Crystal record: Pt4SSe4Te3 (Cm)

The starting structure is that of PtSe2 (P-3m1), with 1/8 of the Se replaced by S and 3/8 of the Se replaced by Te in one ordered arrangement.

Method
r2SCAN+D3(BJ): meta-GGA DFT (VASP), gave the structure
PBE+D3(BJ): plane-wave DFT (VASP), relaxed for itself

Computing times, on virtual CPUs of a shared server
Method | k-points | One run
r2SCAN+D3(BJ) (VASP) | 8×5×8 | not given
r2SCAN+D3(BJ) (GPAW) | 8×5×8 | 33 min on 8 CPUs
PBE+D3(BJ) (VASP) | 8×5×8 | not given
r2SCAN+rVV10 (VASP) | 8×5×8 | not given
One run is the wall time to compute the 12-atom cell from scratch, at fixed geometry with those k-points, plus any analysis of its bands, orbitals and charges, which differs between methods.

The density of states is a broadened average over interpolated bands, and can be 20% or more from the value at the Fermi level itself. The formation energy's elemental references include the S8 molecule.

Properties
Method | Formation energy (eV/atom) | Volume per atom (Å³) | Density of states within 0.4 eV of E_F (states/eV per atom)
r2SCAN+D3(BJ) | n/a | 22.15 | 0.26
PBE+D3(BJ) | −0.361 | 21.25 | 0.32

It has no band gap in r2SCAN+D3(BJ), and the states at the Fermi level are mainly Pt d and Se p.

Structure
Monoclinic, Cm (No. 8), with a = 21.993 Å, b = 3.830 Å, c = 6.607 Å, β = 107.2°
S 2a (0.5574, 0, 0.885)
Se 2a (0.8046, 0, 0.138), 2a (0.4482, 0, 0.115), 2a (0.0693, 0, 0.397), 2a (0.6881, 0, 0.360)
Te 2a (0.3170, 0, 0.660), 2a (0.9368, 0, 0.594), 2a (0.1748, 0, 0.848)
Pt 2a (0.0048, 0, 0.999), 2a (0.5066, 0, 0.502), 2a (0.2471, 0, 0.252), 2a (0.7452, 0, 0.751)